Relaxed structures: Pd5Cu5B2

One point defect at a time was put into Pd5Cu5B2: Cu vacancy (14-fold site); Pd vacancy (14-fold site); O interstitial. The perfect cell has 24 atoms. Its lattice was held, and the atoms relaxed.

A neutral Cu vacancy (14-fold site) in Pd5Cu5B2 (F-43m), 24-atom cell, relaxed in r2SCAN:
{"group": "Imm2", "cell": {"a": 7.436, "b": 7.436, "c": 10.516}, "sites": [["B", "4c", 0.2247, 0.5, 0.1381], ["B", "4d", 0, 0.2755, 0.3615], ["Cu", "2b", 0, 0.5, 0.9202], ["Cu", "4c", 0.1725, 0, 0.0824], ["Cu", "4d", 0, 0.1667, 0.9177], ["Cu", "8e", 0.1758, 0.3247, 0.7506], ["Pd", "2a", 0, 0, 0.3037], ["Pd", "2a", 0, 0, 0.6967], ["Pd", "4c", 0.1881, 0.5, 0.3456], ["Pd", "4d", 0, 0.3094, 0.1537], ["Pd", "8e", 0.1935, 0.1949, 0.5008]]}

A neutral Cu vacancy (14-fold site) in Pd5Cu5B2 (F-43m), 24-atom cell, relaxed in PBEsol:
{"group": "Imm2", "cell": {"a": 7.392, "b": 7.392, "c": 10.454}, "sites": [["B", "4c", 0.224, 0.5, 0.1386], ["B", "4d", 0, 0.276, 0.361], ["Cu", "2b", 0, 0.5, 0.9217], ["Cu", "4c", 0.1734, 0, 0.0824], ["Cu", "4d", 0, 0.1667, 0.9177], ["Cu", "8e", 0.177, 0.3233, 0.7507], ["Pd", "2a", 0, 0, 0.3041], ["Pd", "2a", 0, 0, 0.6961], ["Pd", "4c", 0.1884, 0.5, 0.3459], ["Pd", "4d", 0, 0.3089, 0.1533], ["Pd", "8e", 0.1929, 0.194, 0.5005]]}

A neutral Pd vacancy (14-fold site) in Pd5Cu5B2 (F-43m), 24-atom cell, relaxed in r2SCAN:
{"group": "Imm2", "cell": {"a": 7.436, "b": 7.436, "c": 10.516}, "sites": [["B", "4c", 0.2221, 0.5, 0.1341], ["B", "4d", 0, 0.2752, 0.3604], ["Cu", "2b", 0, 0.5, 0.5785], ["Cu", "2b", 0, 0.5, 0.9276], ["Cu", "4c", 0.1665, 0, 0.0855], ["Cu", "4d", 0, 0.1657, 0.9179], ["Cu", "8e", 0.1748, 0.3273, 0.7519], ["Pd", "2a", 0, 0, 0.6922], ["Pd", "4c", 0.1902, 0.5, 0.3415], ["Pd", "4d", 0, 0.2993, 0.1601], ["Pd", "8e", 0.1924, 0.1948, 0.4973]]}

A neutral Pd vacancy (14-fold site) in Pd5Cu5B2 (F-43m), 24-atom cell, relaxed in PBEsol:
{"group": "Imm2", "cell": {"a": 7.392, "b": 7.392, "c": 10.454}, "sites": [["B", "4c", 0.2212, 0.5, 0.1345], ["B", "4d", 0, 0.2727, 0.3589], ["Cu", "2b", 0, 0.5, 0.5779], ["Cu", "2b", 0, 0.5, 0.9284], ["Cu", "4c", 0.1666, 0, 0.0855], ["Cu", "4d", 0, 0.1659, 0.9177], ["Cu", "8e", 0.1768, 0.326, 0.7522], ["Pd", "2a", 0, 0, 0.6922], ["Pd", "4c", 0.1897, 0.5, 0.3421], ["Pd", "4d", 0, 0.2996, 0.1588], ["Pd", "8e", 0.1914, 0.1944, 0.4978]]}

A neutral O interstitial in Pd5Cu5B2 (F-43m), 24-atom cell, relaxed in r2SCAN:
{"group": "R3m", "cell": {"a": 7.436, "c": 18.215}, "sites": [["B", "3a", 0, 0, 0.6406], ["B", "9b", 0.1853, 0.3706, 0.4585], ["Cu", "3a", 0, 0, 0.0872], ["Cu", "9b", 0.0662, 0.5331, 0.9703], ["Cu", "9b", 0.1104, 0.2209, 0.9766], ["Cu", "9b", 0.2135, 0.4271, 0.8603], ["O", "3a", 0, 0, 0.3489], ["Pd", "3a", 0, 0, 0.8484], ["Pd", "9b", 0.0707, 0.5353, 0.2341], ["Pd", "9b", 0.0798, 0.5399, 0.3886], ["Pd", "9b", 0.1973, 0.3947, 0.1114]]}

A neutral O interstitial in Pd5Cu5B2 (F-43m), 24-atom cell, relaxed in PBEsol:
{"group": "R3m", "cell": {"a": 7.392, "c": 18.108}, "sites": [["B", "3a", 0, 0, 0.6408], ["B", "9b", 0.1856, 0.3713, 0.4579], ["Cu", "3a", 0, 0, 0.0873], ["Cu", "9b", 0.0654, 0.5327, 0.9708], ["Cu", "9b", 0.1108, 0.2215, 0.9766], ["Cu", "9b", 0.2133, 0.4266, 0.8604], ["O", "3a", 0, 0, 0.35], ["Pd", "3a", 0, 0, 0.8486], ["Pd", "9b", 0.0717, 0.5359, 0.2338], ["Pd", "9b", 0.0789, 0.5395, 0.3884], ["Pd", "9b", 0.1979, 0.3957, 0.1114]]}
